LuScCu2O2S2 (P4mm)

This crystal was derived from LuScCu2O2Se2 (P4mm) by replacing Se by S.

Method
HSE06: hybrid DFT (our DFT code), gave the structure
r2SCAN: meta-GGA DFT (our DFT code), relaxed for itself
PBEsol+U+D3(BJ)-ATM: plane-wave DFT (our DFT code; an effective U of 5 eV on Cu d (orthogonalised atomic orbitals)), relaxed for itself

Computing times, on virtual CPUs of a shared AMD EPYC server
Method | k-points | One run
HSE06 (our DFT code) | 6×6×3 | 62 s on 2 CPUs
r2SCAN (our DFT code) | 6×6×3 | 34 s on 1 CPU
PBEsol+U+D3(BJ)-ATM (our DFT code) | 6×6×3 | 11 s on 1 CPU
rSCAN (GPAW) | 6×6×3 | not given
TASK (GPAW) | 6×6×3 | not given
B1WC (VASP) | 4×4×2 | not given
One run is the wall time to compute the 8-atom cell from scratch, at fixed geometry with those k-points, plus any analysis of its bands, orbitals and charges, which differs between methods.

A machine-learned potential finds that this structure, once disturbed, distorts and gains at least 19 meV per atom. The formation energy's elemental references include the S8 molecule.

Structure
Tetragonal, P4mm (No. 99), with a = 3.699 Å, c = 8.338 Å
O 2c (0, 1/2, 0.869)
Sc 1b (1/2, 1/2, 0.756)
Cu 2c (0, 1/2, 0.380)
S 1a (0, 0, 0.558), 1b (1/2, 1/2, 0.189)
Lu 1a (0, 0, 0.009)

Lu has 4 O at 2.19 Å; Sc has 4 O at 2.08 Å.

Properties
Property | HSE06 | r2SCAN | PBEsol+U+D3(BJ)-ATM
Band gap (eV) | 2.53 | 1.82 | 2.01
Formation energy (eV/atom) | −2.101 | −2.149 | n/a
Volume per atom (Å³) | 14.26 | 14.08 | 13.40
Mean static permittivity | n/a | n/a | 24.1
Bulk modulus (GPa) | n/a | n/a | 114
Harmonic-mean electron mass (m_e) | n/a | n/a | 0.343

In HSE06 the gap is direct. TASK in the program GPAW disagrees on the harmonic-mean electron mass, giving 1.708 m_e. PBEsol in the program VASP disagrees on the mean static permittivity, giving 31.6.

Stability
At 0 K, HSE06 finds no imaginary vibration at the zone centre, though PBEsol in the program VASP finds almost no stiffness against one strain.